Relaxed structures: TiIrSi

A uniaxial stress strained TiIrSi along [010]. Positive strain is tensile. Indices refer to the conventional cell of the ordered crystal (Pnma). The atoms and the rest of the lattice relaxed, so that the only stress is the imposed one.

TiIrSi (Pnma), +1.2% uniaxial strain along [010], relaxed in PBEsol (VASP):
{"group": "Pnma", "cell": {"a": 6.185, "b": 3.891, "c": 7.159}, "sites": [["Ir", "4c", 0.1565, 0.25, 0.5598], ["Si", "4c", 0.2296, 0.75, 0.3763], ["Ti", "4c", 0.0225, 0.25, 0.1811]]}

TiIrSi (Pnma), +2.4% uniaxial strain along [010], relaxed in PBEsol (VASP):
{"group": "Pnma", "cell": {"a": 6.16, "b": 3.937, "c": 7.135}, "sites": [["Ir", "4c", 0.1569, 0.25, 0.5588], ["Si", "4c", 0.2297, 0.75, 0.3769], ["Ti", "4c", 0.0217, 0.25, 0.1817]]}

TiIrSi (Pnma), +3.6% uniaxial strain along [010], relaxed in PBEsol (VASP):
{"group": "Pnma", "cell": {"a": 6.138, "b": 3.983, "c": 7.11}, "sites": [["Ir", "4c", 0.1572, 0.25, 0.5579], ["Si", "4c", 0.2298, 0.75, 0.3775], ["Ti", "4c", 0.0207, 0.25, 0.1824]]}

TiIrSi (Pnma), +3.6% uniaxial strain along [010], other dimensions held, relaxed in PBEsol (VASP):
{"group": "Pnma", "cell": {"a": 6.209, "b": 3.983, "c": 7.185}, "sites": [["Ir", "4c", 0.1569, 0.25, 0.5587], ["Si", "4c", 0.2283, 0.75, 0.3772], ["Ti", "4c", 0.0211, 0.25, 0.182]]}
